Relaxed structures: BaSrTi2O6

A uniaxial stress strained BaSrTi2O6 along [001]. Positive strain is tensile. Indices refer to the conventional cell of the ordered crystal (Amm2). On the cubic axes of the simpler crystal in which Sr and Ba aren't told apart, [001] is of the type <110>. The atoms and the rest of the lattice relaxed, so that the only stress is the imposed one.

BaSrTi2O6 (Amm2), relaxed in PBEsol (VASP):
{"group": "Amm2", "cell": {"a": 7.856, "b": 5.594, "c": 5.606}, "sites": [["Ba", "2a", 0, 0, 0.0009], ["O", "2a", 0, 0, 0.4914], ["O", "2b", 0.5, 0, 0.4847], ["O", "8f", 0.2585, 0.2483, 0.7383], ["Sr", "2b", 0.5, 0, 0.0075], ["Ti", "4c", 0.255, 0, 0.511]]}

BaSrTi2O6 (Amm2), -1.5% uniaxial strain along [001], relaxed in PBEsol (VASP):
{"group": "Amm2", "cell": {"a": 7.893, "b": 5.597, "c": 5.522}, "sites": [["Ba", "2a", 0, 0, 0.9992], ["O", "2a", 0, 0, 0.4934], ["O", "2b", 0.5, 0, 0.4891], ["O", "8f", 0.2585, 0.2492, 0.7406], ["Sr", "2b", 0.5, 0, 0.003], ["Ti", "4c", 0.2551, 0, 0.5064]]}

BaSrTi2O6 (Amm2), -3% uniaxial strain along [001], relaxed in PBEsol (VASP):
{"group": "Amm2", "cell": {"a": 7.928, "b": 5.606, "c": 5.438}, "sites": [["Ba", "2a", 0, 0, 0.9972], ["O", "2a", 0, 0, 0.4953], ["O", "2b", 0.5, 0, 0.4937], ["O", "8f", 0.2585, 0.2499, 0.7437], ["Sr", "2b", 0.5, 0, 0.9985], ["Ti", "4c", 0.2552, 0, 0.5001]]}

BaSrTi2O6 (Amm2), -4.5% uniaxial strain along [001], relaxed in PBEsol (VASP):
{"group": "Amm2", "cell": {"a": 7.961, "b": 5.625, "c": 5.354}, "sites": [["Ba", "2a", 0, 0, 0.9959], ["O", "2a", 0, 0, 0.496], ["O", "2b", 0.5, 0, 0.4961], ["O", "8f", 0.2585, 0.25, 0.2461], ["Sr", "2b", 0.5, 0, 0.9959], ["Ti", "4c", 0.2553, 0, 0.4957]]}

BaSrTi2O6 (Amm2), -4.5% uniaxial strain along [001], other dimensions held, relaxed in PBEsol (VASP):
{"group": "Cmmm", "cell": {"a": 5.354, "b": 5.594, "c": 7.856}, "sites": [["Ba", "2b", 0, 0.5, 0], ["O", "2a", 0, 0, 0], ["O", "2d", 0, 0, 0.5], ["O", "8m", 0.25, 0.25, 0.2586], ["Sr", "2c", 0, 0.5, 0.5], ["Ti", "4k", 0, 0, 0.2549]]}
